Relaxed structures: Zn2SeTe

One point defect at a time was put into Zn2SeTe: Zn vacancy (site 1 of 6); Te vacancy (site 1 of 3). The perfect cell has 24 atoms. Its lattice was held, and the atoms relaxed.

A neutral Zn vacancy (site 1 of 6) in Zn2SeTe (Pm), 24-atom cell, spin-polarized, relaxed in PBEsol (GPAW):
23
Lattice="7.1444 -4.1418 0.0141 -7.1444 -4.1418 -0.0141 -0.0199 4.1418 -10.1071" pbc="T T T"
Te -4.808 0 -9.568
Te 2.361 0 -9.34
Se -1.302 -2.075 -9.216
Se -1.302 2.075 -9.216
Zn 1.059 -2.126 -8.533
Zn 1.059 2.126 -8.533
Zn -2.419 0 -8.394
Zn 4.778 0 -8.316
Se -2.415 -4.142 -5.866
Te -5.922 -2.054 -5.922
Te 1.222 -2.087 -5.908
Se -2.366 0 -5.899
Zn -0.136 -4.142 -5.019
Zn -3.434 -2.041 -4.957
Zn -0.08 0 -4.99
Zn 3.711 -2.101 -4.942
Se -3.572 -2.122 -2.54
Se 3.573 -2.02 -2.526
Te -0.01 -4.142 -2.428
Te 0.18 0 -2.372
Zn 2.613 -4.142 -1.885
Zn -1.344 -6.292 -1.603
Zn -1.344 -1.991 -1.603

A neutral Te vacancy (site 1 of 3) in Zn2SeTe (Pm), 24-atom cell, relaxed in PBEsol (GPAW):
23
Lattice="7.1444 -4.1418 0.0141 -7.1444 -4.1418 -0.0141 -0.0199 4.1418 -10.1071" pbc="T T T"
Se -1.218 -1.999 -9.397
Se -1.218 1.999 -9.397
Te -4.732 0 -9.32
Te 2.392 0 -9.219
Zn 1.022 -2.134 -8.424
Zn -2.271 0 -8.369
Zn 4.93 0 -8.435
Zn 1.022 2.134 -8.424
Se -2.401 -4.142 -5.9
Se -2.429 0 -5.919
Te 1.018 -2.205 -5.761
Te -6.126 -1.936 -5.775
Zn -3.578 -2.076 -5.154
Zn 3.566 -2.066 -5.14
Zn -0.125 0 -5.034
Zn -0.371 -4.142 -4.339
Se -3.509 -2.145 -2.647
Se 3.635 -1.996 -2.633
Te -0.163 0 -2.436
Zn -1.143 -5.7 -1.902
Zn -1.143 -2.583 -1.902
Zn -4.786 -4.142 -1.824
Zn 3.12 -4.142 -1.609
